Relaxed structures: TaTi2C2Si

In TaTi2C2Si, every Ti atom was replaced by V, Zr or Hf. Each began in the structure of TaTi2C2Si, and the atoms and the lattice relaxed within its symmetry.

TaHf2C2Si (P3m1), held on the lattice of TaTi2C2Si, relaxed in PBEsol (VASP):
{"group": "P3m1", "cell": {"a": 3.075, "c": 17.662}, "sites": [["C", "1b", "1/3", "2/3", 0.0782], ["C", "1b", "1/3", "2/3", 0.4274], ["C", "1c", "2/3", "1/3", 0.5687], ["C", "1c", "2/3", "1/3", 0.928], ["Hf", "1a", 0, 0, 0.003], ["Hf", "1b", "1/3", "2/3", 0.638], ["Hf", "1b", "1/3", "2/3", 0.8591], ["Hf", "1c", "2/3", "1/3", 0.3578], ["Si", "1a", 0, 0, 0.2487], ["Si", "1a", 0, 0, 0.7489], ["Ta", "1a", 0, 0, 0.4979], ["Ta", "1c", "2/3", "1/3", 0.1443]]}
